Relaxed structures: Ba2TiSnO6

One point defect at a time was put into Ba2TiSnO6: Sn interstitial; Ba interstitial; Cu interstitial. The perfect cell has 30 atoms. Its lattice was held, and the atoms relaxed.

A neutral Sn interstitial in Ba2TiSnO6 (Amm2), 30-atom cell, relaxed in r2SCAN:
31
Lattice="-5.8212 0 -0.0119 0.0165 0 -8.07 -2.9106 -8.693 -0.006" pbc="T T T"
Ba -5.851 -5.828 -8.07
O -5.612 -8.684 -7.944
O -4.768 -1.576 -6.771
O -7.526 -7.124 -6.454
O -4.583 -6.774 -6.081
O -1.73 -1.979 -6.095
Sn -3.72 -0.118 -6.066
Sn -2.936 -5.65 -5.97
Sn -5.858 -3.039 -5.994
O -7.057 -4.606 -5.82
O -4.143 -4.073 -5.842
Sn -1.243 -0.042 -5.464
Ba -5.805 -5.885 -3.889
O -2.826 -5.936 -3.894
Ba -2.878 -2.827 -3.869
O -5.717 -2.681 -3.93
O -2.336 -0.018 -3.594
Ba -8.387 -8.681 -3.225
O -4.353 -4.34 -2.125
O -1.449 -4.308 -2.14
Ti -3.065 -5.621 -1.968
Ti -5.964 -3.025 -1.923
O -6.956 -7.293 -1.843
O -4.196 -7.096 -1.838
O -4.069 -1.4 -1.817
Ti -2.801 -0.025 -1.765
O -1.246 -1.527 -1.749
Ba -2.958 -8.495 -0.162
O -2.901 -5.539 -0.078
O -5.865 -3.285 -0.102
Ba -2.946 -2.919 -0.03

A neutral Sn interstitial in Ba2TiSnO6 (Amm2), 30-atom cell, relaxed in PBEsol:
31
Lattice="-5.7925 0 -0.0118 0.0164 0 -8.0357 -2.8963 -8.6523 -0.0059" pbc="T T T"
Ba -5.819 -5.816 -8.036
O -5.559 -8.649 -7.888
O -4.778 -1.574 -6.834
O -7.47 -7.091 -6.445
O -1.762 -1.989 -6.056
O -4.585 -6.733 -6.042
Sn -5.828 -3.025 -5.964
Sn -3.751 -0.161 -5.978
Sn -2.917 -5.622 -5.937
O -6.985 -4.615 -5.764
O -4.083 -4.016 -5.798
Sn -1.22 -0.048 -5.492
Ba -5.771 -5.878 -3.852
O -2.805 -5.939 -3.869
O -5.68 -2.626 -3.91
Ba -2.856 -2.796 -3.83
O -2.327 -0.021 -3.592
Ba -8.378 -8.639 -3.203
O -1.445 -4.286 -2.152
O -4.331 -4.31 -2.131
Ti -3.041 -5.587 -1.968
Ti -5.924 -3.005 -1.915
O -6.929 -7.255 -1.835
O -4.192 -7.059 -1.832
O -4.064 -1.39 -1.803
O -1.244 -1.509 -1.728
Ti -2.78 -0.027 -1.746
Ba -2.912 -8.406 -0.186
O -2.883 -5.504 -0.081
O -5.849 -3.308 -0.11
Ba -2.928 -2.9 -0.039

A neutral Ba interstitial in Ba2TiSnO6 (Amm2), 30-atom cell, relaxed in r2SCAN:
{"group": "Amm2", "cell": {"a": 8.07, "b": 17.386, "c": 5.821}, "sites": [["Ba", "2b", 0.5, 0, 0.1726], ["Ba", "4c", 0.1869, 0, 0.9451], ["Ba", "8f", 0.2377, 0.1643, 0.5091], ["O", "4c", 0.2317, 0, 0.4293], ["O", "4d", 0, 0.0798, 0.6974], ["O", "4d", 0, 0.0851, 0.208], ["O", "4d", 0, 0.2466, 0.2591], ["O", "4e", 0.5, 0.0847, 0.8374], ["O", "4e", 0.5, 0.1254, 0.3194], ["O", "4e", 0.5, 0.2264, 0.7079], ["O", "8f", 0.2359, 0.1717, 0.9955], ["Sn", "2b", 0.5, 0, 0.6169], ["Sn", "4e", 0.5, 0.1802, 0.0211], ["Ti", "2a", 0, 0, 0.463], ["Ti", "4d", 0, 0.1751, 0.0295]]}

A neutral Cu interstitial in Ba2TiSnO6 (Amm2), 30-atom cell, spin-polarized, relaxed in r2SCAN:
31
Lattice="-5.8212 0 -0.0119 0.0165 0 -8.07 -2.9106 -8.693 -0.006" pbc="T T T"
O -4.344 -7.288 -6.169
Sn -2.932 -5.846 -6.076
O -4.403 -4.417 -6.082
Sn -5.797 -2.941 -6.087
O -1.37 -1.461 -6.068
Sn -2.842 -0.039 -6.075
O -7.256 -7.291 -6.047
O -1.504 -4.343 -6.036
O -4.264 -1.544 -6.034
O -5.7 -8.691 -4.003
O -3.005 -5.855 -4.008
Ba -6.135 -5.576 -4.028
O -5.808 -2.941 -3.987
Ba -5.458 -0.32 -4.009
Ba -2.886 -2.959 -3.946
Cu -4.334 -7.283 -3.651
O -7.312 -7.241 -2.052
O -4.39 -4.407 -2.014
O -1.49 -4.378 -2.016
Ti -5.765 -2.979 -1.984
O -4.278 -1.527 -2.025
O -1.43 -1.45 -2.004
Ti -2.879 -5.841 -1.922
Ti -2.817 -0.127 -1.927
O -4.349 -7.301 -1.743
Ba -5.836 -5.841 -0.078
Ba -2.891 -2.955 -0.056
O -5.814 -2.931 -0.074
Ba -5.759 -0.058 -0.072
O -2.854 -5.776 -0.043
O -2.962 -0.095 -0.049

A neutral Cu interstitial in Ba2TiSnO6 (Amm2), 30-atom cell, spin-polarized, relaxed in PBEsol:
31
Lattice="-5.7925 0 -0.0118 0.0164 0 -8.0357 -2.8963 -8.6523 -0.0059" pbc="T T T"
O -4.323 -7.254 -6.257
Sn -2.927 -5.825 -6.053
O -4.402 -4.414 -6.052
Sn -5.769 -2.925 -6.065
Sn -2.823 -0.031 -6.051
O -7.223 -7.255 -6.013
O -1.519 -4.304 -5.99
O -4.221 -1.556 -5.983
O -1.346 -1.435 -6.035
O -5.656 -8.609 -3.963
O -3.022 -5.848 -3.966
Ba -6.114 -5.547 -4.042
Ba -5.425 -0.323 -4.008
O -5.789 -2.922 -3.95
Ba -2.869 -2.946 -3.929
Cu -4.316 -7.245 -3.555
O -7.268 -7.205 -2.043
O -4.378 -4.375 -2.006
O -1.465 -4.35 -2.03
Ti -5.726 -2.986 -1.991
O -4.262 -1.531 -2.042
O -1.426 -1.444 -1.996
Ti -2.844 -5.833 -1.911
Ti -2.801 -0.132 -1.916
O -4.316 -7.275 -1.665
Ba -5.808 -5.806 -0.078
O -2.803 -5.7 -0.061
O -5.793 -2.91 -0.095
Ba -2.872 -2.941 -0.057
Ba -5.725 -0.078 -0.071
O -2.999 -0.125 -0.065
